Computed properties of Mn2Rh5Cu (I4/mmm)

Mn2Rh5Cu was modelled from Fe2Rh5Ni (I4/mmm) by replacing Ni by Cu, then replacing Fe by Mn.

We optimised the atoms and lattice with plane-wave PBEsol in Quantum ESPRESSO, keeping the symmetry. We then ran r2SCAN (GPAW) and mBEEF (VASP) on the result. For comparison we relaxed it with the machine-learned potential PET-OMat-S.

Computing times, on virtual CPUs of a shared Intel Xeon server
Method | k-points | One run
PBEsol (Quantum ESPRESSO) | 6×6×4 | 10 min on 16 CPUs
r2SCAN (GPAW) | 6×6×4 | not given
mBEEF (VASP) | 6×6×4 | not given
PET-OMat-S | n/a | under 1 s on 1 CPU
PBEsol+DMFT (w2dynamics) | 10×10×10 | not given
One run is the wall time to compute the 16-atom cell from scratch, at fixed geometry with those k-points, plus any analysis of its bands, orbitals and charges, which differs between methods. DMFT's k-points and times are for primitive cells, which can have fewer atoms, and one run covers its bands and all the iterations of its loop.

The formation energy's elemental references include antiferromagnetic fcc Mn. mBEEF is a meta-GGA that was fitted to molecules, solids and adsorption together. The density of states is a broadened average over interpolated bands, and can be 20% or more from the value at the Fermi level itself. Bulk Mn2Rh5Cu was computed with one antiparallel order, which can lower its symmetry. At its relaxed geometry under PBEsol, the parallel order ends about 80 meV per magnetic atom lower, so the moment, gap and stability given are not the ground state's.

Tetragonal, I4/mmm (No. 139), with a = 5.314 Å, c = 7.380 Å
Mn 4c (0, 1/2, 0)
Cu 2a (0, 0, 0)
Rh 2b (0, 0, 1/2), 8f (1/4, 1/4, 1/4)

At 0 K, PET-OMat-S finds no imaginary vibration in a supercell of 64 atoms.

Property | Method and value
Formation energy (eV/atom) | PBEsol gives −0.050, PET-OMat-S gives −0.093
Spin moment per atom (μB) | PBEsol gives 0.00, r2SCAN gives 0.08, mBEEF gives 0.11
Volume per atom (Å³) | PBEsol gives 13.02, PET-OMat-S gives 13.58
Bulk modulus (GPa) | PET-OMat-S gives 167
Density of states within 0.4 eV of E_F (states/eV per atom) | PBEsol gives 1.24, r2SCAN gives 1.07, mBEEF gives 1.03

It has no band gap in PBEsol, and the states at the Fermi level are mainly Rh d and Mn d. Dynamical mean-field theory (PBEsol+DMFT in w2dynamics; U = 9.4 eV and J = 0.98 eV on Cu d; U = 6 eV and J = 0.76 eV on Mn d; U = 4.5 eV and J = 0.67 eV on Rh d) describes the paramagnet at 600 K. Such results depend on U and J. The paramagnet is a bad metal, in which d electrons of Mn scatter too strongly to form quasiparticles, so it has no mass enhancement. It has unscreened d moments of up to 3.3 μB.